Computed properties of Ba2ScBiZr2O9 (Cmmm)

This crystal was built from Ba2ScBiTi2O9 (Cmmm) by replacing Ti by Pb, then replacing Pb by Zr.

How was it computed?
r2SCAN: meta-GGA DFT (VASP), gave the structure
HSE06: hybrid DFT (VASP), at the r2SCAN geometry
PBEsol: plane-wave DFT (VASP), relaxed for itself

Computing times, on virtual CPUs of a shared Intel Xeon server
Method | k-points | One run
r2SCAN (VASP) | 6×6×8 | 5.5 min on 16 CPUs
PBEsol (VASP) | 6×6×8 | 2.9 min on 12 CPUs
revTPSS (VASP) | 6×6×8 | 13 min on 8 CPUs
HSE06 (VASP) | 3×3×5 | 56 min on 16 CPUs
One run is the wall time to compute the 15-atom cell from scratch, at fixed geometry with those k-points, plus any analysis of its bands, orbitals and charges, which differs between methods.

A machine-learned potential finds that this structure, once disturbed, distorts and gains at least 96 meV per atom. Spin-orbit coupling is left out of the properties listed below, though the crystal holds Bi. Optical values are for the mean permittivity over polarisations, from direct transitions, broadened by 0.1 eV or more, and lack excitons, local fields and phonons. They have a k-mesh of their own (8×8×12), which can leave them a few per cent off. For HSE06 they come from the transitions of r2SCAN, all moved by the difference between the direct gaps, which can jump by a few tenths of an eV where that gap changes its k-point or its bands. The onset of absorption is not the band gap. In tests on known crystals, it was typically 23% too low in PBEsol and 8% too low in r2SCAN, but 9% too high with the hybrid HSE06. In tests on transparent crystals, the index at 589 nm was typically 11% too high in PBEsol and 6% too high in r2SCAN, and 3 or 4% off with the hybrid HSE06.

Where are the atoms?
Orthorhombic, Cmmm (No. 65), with a = 5.909 Å, b = 17.565 Å, c = 4.161 Å
O 2b (0, 1/2, 0), 4f (1/4, 1/4, 1/2), 4i (0, 0.1546, 0), 8q (0.242, 0.0802, 1/2)
Sc 2c (0, 1/2, 1/2)
Zr 4j (0, 0.1650, 1/2)
Ba 4i (0, 0.3414, 0)
Bi 2a (0, 0, 0)

What is known of its stability?
At 0 K, the machine-learned potential MACE-MPA-0 finds it unstable, with imaginary vibration at the zone centre (down to 189i cm⁻¹).

What does the calculation predict?
Band gap (eV): r2SCAN gives 2.39, HSE06 gives 3.15, PBEsol gives 2.09
Formation energy (eV/atom): r2SCAN gives −3.174, PBEsol gives −2.993
Volume per atom (Å³): r2SCAN gives 14.39, PBEsol gives 14.16
Onset of strong absorption (10 per μm), in eV: r2SCAN gives 3.00, HSE06 gives 3.77, PBEsol gives 2.73
Reflectance at 589 nm (%): r2SCAN gives 18.8, HSE06 gives 16.1, PBEsol gives 22.5

In r2SCAN the gap is indirect; the valence edge is mainly O p; the conduction edge is mainly Bi p.